Relaxed structures: SnGe

A uniaxial stress strained SnGe along [110]. Positive strain is tensile. The atoms and the rest of the lattice relaxed, so that the only stress is the imposed one.

SnGe (I-4m2), -1% uniaxial strain along [110], relaxed in PBEsol (VASP):
{"group": "F222", "cell": {"a": 3.025, "b": 7.653, "c": 7.756}, "sites": [["Ge", "4c", 0.25, 0.25, 0.25], ["Sn", "4a", 0, 0, 0]]}

SnGe (I-4m2), +1% uniaxial strain along [110], relaxed in PBEsol (VASP):
{"group": "F222", "cell": {"a": 3.015, "b": 7.705, "c": 7.808}, "sites": [["Ge", "4d", 0.25, 0.25, 0.75], ["Sn", "4a", 0, 0, 0]]}

SnGe (I-4m2), +2% uniaxial strain along [110], relaxed in PBEsol (VASP):
{"group": "F222", "cell": {"a": 3.012, "b": 7.678, "c": 7.885}, "sites": [["Ge", "4d", 0.25, 0.25, 0.75], ["Sn", "4a", 0, 0, 0]]}

SnGe (I-4m2), +2% uniaxial strain along [110], other dimensions held, relaxed in PBEsol (VASP):
{"group": "F222", "cell": {"a": 3.02, "b": 7.731, "c": 7.885}, "sites": [["Ge", "4d", 0.25, 0.25, 0.75], ["Sn", "4a", 0, 0, 0]]}
